Tetragonal Zr5Cr from first principles

Zr5Cr was derived from Ta5Mo (P4/mmm) by replacing Mo by Cr, then replacing Ta by V, then replacing V by Zr.

Structure relaxed by r2SCAN in our DFT code. Also run on that structure: OFR2 (VASP). Relaxed separately: PBEsol (our DFT code) and the machine-learned potential PET-OMat-S.

Computing times, on virtual CPUs of a shared Intel Xeon server
Method | k-points | One run
r2SCAN (our DFT code) | 11×11×4 | 83 s on 2 CPUs
PBEsol (our DFT code) | 11×11×4 | 1.7 min on 1 CPU
OFR2 (VASP) | 11×11×4 | not given
r2SCAN+rVV10 (our DFT code) | 11×11×4 | 95 s on 1 CPU
PET-OMat-S | n/a | under 1 s on 1 CPU
One run is the wall time to compute the 6-atom cell from scratch, at fixed geometry with those k-points, plus any analysis of its bands, orbitals and charges, which differs between methods.

r2SCAN tends to overstate a metal's moments. OFR2 is an orbital-free form of r2SCAN, made for metals, which takes the density's Laplacian in place of the kinetic energy density. The density of states is a broadened average over interpolated bands, and can be 20% or more from the value at the Fermi level itself. The spins were started parallel, and another order may lie lower.

The crystal is tetragonal (P4/mmm). Its primitive cell in JSON:
{"lattice_angstrom": [[3.2456, 0.0, 0.0], [0.0, 3.2456, 0.0], [0.0, 0.0, 12.3506]], "species": ["Cr", "Zr", "Zr", "Zr", "Zr", "Zr"], "fractional": [[0.5, 0.5, 0.5], [0.0, 0.0, 0.0], [0.0, 0.0, 0.3583], [0.0, 0.0, 0.6417], [0.5, 0.5, 0.1809], [0.5, 0.5, 0.8191]]}

Property | r2SCAN | PBEsol | PET-OMat-S | OFR2
Formation energy (eV/atom) | 0.112 | 0.099 | 0.103 | n/a
Spin moment per atom (μB) | 0.45 | 0.19 | n/a | 0.39
Volume per atom (Å³) | 21.68 | 20.24 | 21.21 | n/a
Bulk modulus (GPa) | n/a | 104 | 88 | n/a
Density of states at E_F (states/eV per atom) | 1.24 | 1.39 | n/a | 1.36
Shear modulus (GPa) | n/a | 32 | 18 | n/a
Debye temperature from elasticity (K) | n/a | 263 | 199 | n/a
Highest phonon at Γ (cm⁻¹) | 190 | 195 | 177 | n/a

It has no band gap in r2SCAN, and the states at the Fermi level are mainly Zr d.

At 0 K, r2SCAN finds no imaginary vibration at the zone centre. In r2SCAN it is unstable against its elements.